Hexagonal Ho2NiIn3 from first principles

The starting structure is that of Hf2CoAl3 (P63/mmc), with Hf replaced by Ho, Co replaced by Ni, and Al replaced by In.

Method
VASP relaxed the atoms and the lattice in PBE, with PBE PAW potentials (Ni_pv, In_d, Ho_3), a 520 eV cutoff, Gaussian smearing of 0.1 eV and 5×5×3 k-points along the computed cell's own vectors. The spins are collinear and spin–orbit coupling is left out, so no moment has an orbital part. An atom's moment is the part within a sphere round it, so the atoms' moments needn't add up to the cell's.

Computing times, on virtual CPUs of a shared Intel Xeon server
Method | k-points | Work | Runs | Total CPU time
PBE (VASP) | 5×5×3 | 1 cell of 12 atoms, relaxed | 8 | 14 h
A total includes any relaxation, mostly from another method's geometry, and further runs for band edges, spin states, other properties or references, whose cells and meshes can differ.

The 4f electrons of Ho are frozen in the core, as in Ho³⁺, so no computed moment includes theirs. By Hund's rules the free ion has 10 μB, from spin and orbit together, and a crystal's field can lower that. The PBE formation energy is against the pure elements, each relaxed by the same method, and has no fitted corrections. In a test on known compounds, such values lay typically 0.05 eV per atom from measured enthalpies, and over 0.18 in one case of ten. It doesn't show whether the crystal is stable against other compounds.

Results
Net spin moment of the 12-atom cell, without the 4f electrons of Ho: PBE gives 0.20 μB
Formation energy: PBE gives −0.333 eV/atom
Volume: PBE gives 22.40 Å³ per atom

In PBE the state given has no atom with a moment of 0.1 μB or more, and no gap or one of under 0.1 eV. Its spins started with sizes of 1.5 μB on Ni. The crystal was first relaxed from a start with parallel spins, and two other patterns of signs were then tried at that geometry. Both ended with much the same moments as the first. An order that wasn't tried may lie lower. The relaxation kept the symmetry of the atoms and their starting spins. Any distortions of under 0.02 Å were then averaged out.

Structure
The crystal is hexagonal, P63/mmc (No. 194), with a = 5.915 Å, c = 8.870 Å. These and the sites are of the conventional cell, and the computed one has 12 atoms.

Element | Site | Position | Spin moment in PBE, without the 4f electrons of Ho (μB)
Ni | 2a | 0, 0, 0 | 0.00
In | 6h | 0.1652, 0.3304, 1/4 | 0.00
Ho | 4f | 2/3, 1/3, 0.0597 | 0.03